Computed properties of MoCrSb4 (P2)

The starting structure is that of CrSb2 (Pnnm), with half of the Cr replaced by Mo in one ordered arrangement.

PBE: plane-wave DFT (VASP), gave the structure
PET-OMat-S: machine-learned potential, relaxed for itself

Computing times, on virtual CPUs of a shared server
Method | k-points | One run
PBE (VASP) | 6×6×6 | 4.8 min on 16 CPUs
PET-OMat-S | n/a | under 1 s on 1 CPU
One run is the wall time to compute the 12-atom cell from scratch, at fixed geometry with those k-points, plus any analysis of its bands, orbitals and charges, which differs between methods.

The relaxed crystal lies within 0.1 Å of the higher symmetry P2/m. In a test of crystals so near a higher symmetry, about one in twenty had stopped over 1 meV per atom short of its minimum. The density of states is a broadened average over interpolated bands, and can be 20% or more from the value at the Fermi level itself. Bulk MoCrSb4 was computed with one antiparallel order, which can lower its symmetry. At its relaxed geometry under PBE, the parallel order ends about 70 meV per magnetic atom higher, and no other order was tried.

The crystal is monoclinic (P2). Its 12-atom cell in POSCAR format:
MoCrSb4
1.0
0 0 -6.5875
-4.0442 -4.6332 3.2937
-5.2559 4.6331 -3.2937
Cr Mo Sb
2 2 8
Direct
0.0013 0 0
0.5013 0 0
0.7515 0.5 0.5
0.2515 0.5 0.5
0.0893 0.8201 0.6392
0.0229 0.6824 0.1361
0.9085 0.1799 0.3608
0.4766 0.3176 0.8639
0.5893 0.8201 0.6392
0.5229 0.6824 0.1361
0.4085 0.1799 0.3608
0.9766 0.3176 0.8639

At 0 K, PET-OMat-S finds no imaginary vibration in a supercell of 24 atoms. In PBE it is unstable against its elements.

Property | Method and value
Formation energy (eV/atom) | PBE gives 0.132, PET-OMat-S gives 0.163
Volume per atom (Å³) | PBE gives 23.65, PET-OMat-S gives 23.35
Bulk modulus (GPa) | PET-OMat-S gives 55
Density of states within 0.4 eV of E_F (states/eV per atom) | PBE gives 0.65

It has no band gap in PBE, and the states at the Fermi level are mainly Mo d, Cr d and Sb p.